Orthorhombic Na2LiN3O6 from first principles

Na2LiN3O6 was built from NaNO2 (Imm2) by replacing 33.3% of the Na by Li in an ordered pattern.

Method
Structure relaxed by PBEsol in the program VASP. Also run on that structure: G0W0@PBE (VASP). Relaxed separately: the machine-learned potential MACE-MPA-0.

Computing times, on virtual CPUs of a shared server
Method | k-points | One run
PBEsol (VASP) | 5×5×5 | 1.9 min on 1 CPU
r2SCAN (VASP) | 5×5×5 | 6.5 min on 1 CPU
r2SCAN0 (VASP) | 3×3×3 | 4.9 min on 4 CPUs
G0W0@PBE (VASP) | 2×2×2 | 7.6 min on 12 CPUs
MACE-MPA-0 | n/a | under 1 s on 1 CPU
One run is the wall time to compute the 12-atom cell from scratch, at fixed geometry with those k-points, plus any analysis of its bands, orbitals and charges, which differs between methods.

The G0W0@PBE gap is rough, as its k-mesh is coarse.

Structure
data_Na2LiN3O6
_symmetry_space_group_name_H-M 'Imm2'
_symmetry_Int_Tables_number 44
_cell_length_a 5.272
_cell_length_b 10.273
_cell_length_c 5.407
_cell_angle_alpha 90
_cell_angle_beta 90
_cell_angle_gamma 90
loop_
_atom_site_label
_atom_site_fract_x
_atom_site_fract_y
_atom_site_fract_z
N1 0 0 0.1172
N2 0 0.3446 0.1302
O1 0.2022 0.3459 0.0032
O2 0.2004 0 0.9887
Li1 0 0 0.5847
Na1 0 0.3319 0.5905

Na has 1 N at 2.49 and 6 O at 2.40 to 2.48 Å; Li has 1 N at 2.53 and 6 O at 2.27 to 2.43 Å.

Properties
Property | Method and value
Band gap (eV) | PBEsol gives 2.12, G0W0@PBE gives 6.04
Formation energy (eV/atom) | PBEsol gives −0.963, MACE-MPA-0 gives −1.029
Volume per atom (Å³) | PBEsol gives 12.20, MACE-MPA-0 gives 12.90
Mean static permittivity | PBEsol gives 14.7
Bulk modulus (GPa) | PBEsol gives 30
Harmonic-mean electron mass (m_e) | PBEsol gives 4.061

In PBEsol the gap is indirect; the valence edge is mainly O p and N p; the conduction edge is mainly N p and O p.

Stability
At 0 K, PBEsol finds no imaginary vibration at the zone centre, though MACE-MPA-0 finds it unstable, with imaginary vibration at the zone centre (down to 35i cm⁻¹). Its PBEsol energy of mixing from NaNO2 and LiNO2 in the Imm2 structure is +11 meV/atom.